Relaxed structures: Rh3CoNi3Al7

One point defect at a time was put into Rh3CoNi3Al7: Ni vacancy (next to 8 Al, 2 Ni and 4 Rh); Co-on-Ni antisite (next to 8 Al, 2 Co and 4 Rh). The perfect cell has 28 atoms. Its lattice was held, and the atoms relaxed.

Rh3CoNi3Al7 (P1), relaxed in r2SCAN+rVV10:
28
Lattice="-1.0921 4.1551 4.9386 1.0916 4.1544 -4.9381 -8.4516 -2.0768 0.1675" pbc="T T T"
Al -2.919 2.077 -3.092
Ni -5.411 2.077 -2.693
Al 0.497 4.155 -2.505
Ni -2.018 4.155 -2.036
Al -4.431 4.155 -1.685
Rh -6.917 0.001 -1.288
Rh -6.917 4.155 -1.288
Al -0.994 2.077 -1.108
Al -0.994 6.232 -1.108
Rh -3.472 2.078 -0.604
Rh -3.472 6.232 -0.604
Al -5.933 2.078 -0.179
Al -5.933 6.233 -0.179
Rh -0.012 4.155 -0.022
Al -2.522 0 0.471
Al -2.522 4.155 0.472
Co -4.972 0 0.828
Co -4.972 4.155 0.828
Al -7.423 0.001 1.2
Al -7.423 4.155 1.2
Ni -1.455 2.077 1.374
Ni -1.455 6.232 1.375
Al -4.011 2.078 1.846
Ni -6.503 2.078 2.246
Al -0.595 4.155 2.434
Ni -3.11 4.156 2.902
Al -5.523 4.155 3.253
Rh -1.104 4.155 4.917

A neutral Ni vacancy (next to 8 Al, 2 Ni and 4 Rh) in Rh3CoNi3Al7 (P1), 28-atom cell, spin-polarized, relaxed in r2SCAN:
27
Lattice="-1.0956 4.1649 4.9493 1.0951 4.1643 -4.9489 -8.4699 -2.0818 0.1698" pbc="T T T"
Al -2.898 2.079 -3.114
Ni -5.441 2.076 -2.686
Al 0.501 4.115 -2.529
Ni -2 4.192 -2.027
Al -4.458 4.156 -1.683
Rh -6.896 0.001 -1.267
Rh -6.97 4.164 -1.286
Al -0.971 2.082 -1.152
Al -1.016 6.246 -1.005
Rh -3.501 6.246 -0.665
Rh -3.443 2.085 -0.62
Al -5.938 2.089 -0.184
Al -5.958 6.239 -0.179
Rh -0.005 0.037 -0.033
Rh -0.006 4.128 -0.036
Al -2.501 -0.053 0.477
Al -2.507 4.217 0.475
Co -4.947 -0.008 0.847
Co -4.975 4.172 0.826
Al -7.44 0 1.221
Al -7.527 4.166 1.216
Ni -1.492 2.082 1.398
Al -4.014 2.085 1.837
Ni -6.563 2.091 2.242
Al -0.599 4.216 2.417
Ni -3.093 4.137 2.923
Al -5.531 4.175 3.259

A neutral Ni vacancy (next to 8 Al, 2 Ni and 4 Rh) in Rh3CoNi3Al7 (P1), 28-atom cell, spin-polarized, relaxed in PBEsol:
27
Lattice="-1.0938 4.1604 4.9423 1.0934 4.1598 -4.9419 -8.4602 -2.0797 0.1688" pbc="T T T"
Al -2.915 2.077 -3.107
Ni -5.439 2.07 -2.681
Al 0.501 4.111 -2.529
Ni -2.01 4.185 -2.022
Al -4.451 4.147 -1.686
Rh -6.881 -0.002 -1.258
Rh -6.953 4.164 -1.281
Al -0.973 2.081 -1.148
Al -1.014 6.239 -1.01
Rh -3.506 6.241 -0.654
Rh -3.445 2.077 -0.612
Al -5.926 2.091 -0.177
Al -5.95 6.229 -0.169
Rh -0.005 0.035 -0.04
Rh -0.002 4.127 -0.045
Al -2.503 -0.05 0.482
Al -2.507 4.208 0.477
Co -4.942 -0.01 0.848
Co -4.963 4.167 0.818
Al -7.425 0.002 1.218
Al -7.513 4.162 1.212
Ni -1.476 2.082 1.394
Al -4.014 2.081 1.832
Ni -6.545 2.094 2.231
Al -0.596 4.212 2.408
Ni -3.1 4.134 2.914
Al -5.523 4.173 3.244

A neutral Ni vacancy (next to 8 Al, 2 Ni and 4 Rh) in Rh3CoNi3Al7 (P1), 28-atom cell, spin-polarized, relaxed in r2SCAN+rVV10:
27
Lattice="-1.0921 4.1551 4.9386 1.0916 4.1544 -4.9381 -8.4516 -2.0768 0.1675" pbc="T T T"
Al -2.892 2.074 -3.109
Ni -5.43 2.071 -2.681
Al 0.499 4.104 -2.525
Ni -1.997 4.183 -2.023
Al -4.449 4.146 -1.681
Rh -6.881 0.001 -1.265
Rh -6.956 4.154 -1.285
Al -0.968 2.077 -1.154
Al -1.014 6.231 -1.001
Rh -3.495 6.232 -0.665
Rh -3.434 2.08 -0.62
Al -5.924 2.085 -0.184
Al -5.945 6.224 -0.179
Rh -0.005 0.038 -0.033
Rh -0.005 4.117 -0.036
Al -2.495 -0.055 0.477
Al -2.502 4.209 0.476
Co -4.937 -0.008 0.843
Co -4.965 4.162 0.823
Al -7.423 0.001 1.218
Al -7.512 4.157 1.213
Ni -1.488 2.077 1.394
Al -4.005 2.08 1.831
Ni -6.548 2.086 2.236
Al -0.598 4.207 2.411
Ni -3.086 4.126 2.917
Al -5.519 4.166 3.25

A neutral Co-on-Ni antisite (next to 8 Al, 2 Co and 4 Rh) in Rh3CoNi3Al7 (P1), 28-atom cell, relaxed in r2SCAN:
28
Lattice="-1.0956 4.1649 4.9493 1.0951 4.1643 -4.9489 -8.4699 -2.0818 0.1698" pbc="T T T"
Al -2.935 2.082 -3.086
Co -5.416 2.082 -2.702
Al 0.518 4.165 -2.522
Ni -2.018 4.161 -2.033
Al -4.441 4.152 -1.684
Rh -6.927 0.005 -1.3
Rh -6.927 4.161 -1.302
Al -0.997 2.084 -1.11
Al -0.996 6.245 -1.113
Rh -3.49 2.084 -0.582
Rh -3.487 6.246 -0.604
Al -5.946 2.083 -0.192
Al -5.949 6.247 -0.17
Rh -0.006 4.167 -0.022
Al -2.527 -0.002 0.476
Al -2.529 4.167 0.479
Co -4.99 -0.01 0.846
Co -4.991 4.175 0.849
Al -7.438 -0.013 1.199
Al -7.44 4.179 1.2
Ni -1.455 2.077 1.365
Ni -1.463 6.253 1.372
Al -4.018 2.082 1.861
Ni -6.515 2.083 2.247
Al -0.6 4.165 2.429
Ni -3.121 4.169 2.921
Al -5.539 4.177 3.267
Rh -1.097 4.163 4.905

A neutral Co-on-Ni antisite (next to 8 Al, 2 Co and 4 Rh) in Rh3CoNi3Al7 (P1), 28-atom cell, relaxed in PBEsol:
28
Lattice="-1.0938 4.1604 4.9423 1.0934 4.1598 -4.9419 -8.4602 -2.0797 0.1688" pbc="T T T"
Al -2.937 2.08 -3.085
Co -5.415 2.08 -2.692
Al 0.52 4.16 -2.518
Ni -2.016 4.157 -2.027
Al -4.439 4.147 -1.683
Rh -6.925 0.004 -1.294
Rh -6.925 4.157 -1.297
Al -0.995 2.083 -1.112
Al -0.995 6.237 -1.115
Rh -3.479 2.081 -0.586
Rh -3.479 6.239 -0.608
Al -5.938 2.081 -0.19
Al -5.942 6.24 -0.166
Rh -0.006 4.162 -0.022
Al -2.525 -0.002 0.476
Al -2.527 4.163 0.478
Co -4.98 -0.009 0.839
Co -4.98 4.169 0.843
Al -7.425 -0.014 1.2
Al -7.427 4.175 1.201
Ni -1.45 2.076 1.358
Ni -1.458 6.245 1.365
Al -4.018 2.08 1.855
Ni -6.515 2.081 2.252
Al -0.596 4.161 2.426
Ni -3.117 4.164 2.92
Al -5.535 4.173 3.26
Rh -1.098 4.158 4.898

A neutral Co-on-Ni antisite (next to 8 Al, 2 Co and 4 Rh) in Rh3CoNi3Al7 (P1), 28-atom cell, relaxed in r2SCAN+rVV10:
28
Lattice="-1.0921 4.1551 4.9386 1.0916 4.1544 -4.9381 -8.4516 -2.0768 0.1675" pbc="T T T"
Al -2.929 2.077 -3.08
Co -5.405 2.078 -2.697
Al 0.515 4.155 -2.517
Ni -2.014 4.151 -2.028
Al -4.432 4.142 -1.681
Rh -6.913 0.005 -1.298
Rh -6.913 4.151 -1.3
Al -0.995 2.079 -1.109
Al -0.995 6.23 -1.112
Rh -3.482 2.079 -0.583
Rh -3.48 6.231 -0.604
Al -5.933 2.079 -0.193
Al -5.936 6.232 -0.17
Rh -0.006 4.157 -0.022
Al -2.521 -0.002 0.475
Al -2.524 4.157 0.478
Co -4.979 -0.01 0.842
Co -4.98 4.165 0.846
Al -7.422 -0.013 1.196
Al -7.423 4.169 1.197
Ni -1.451 2.073 1.361
Ni -1.459 6.238 1.368
Al -4.009 2.077 1.856
Ni -6.501 2.078 2.242
Al -0.599 4.155 2.424
Ni -3.113 4.159 2.915
Al -5.526 4.167 3.258
Rh -1.093 4.153 4.895
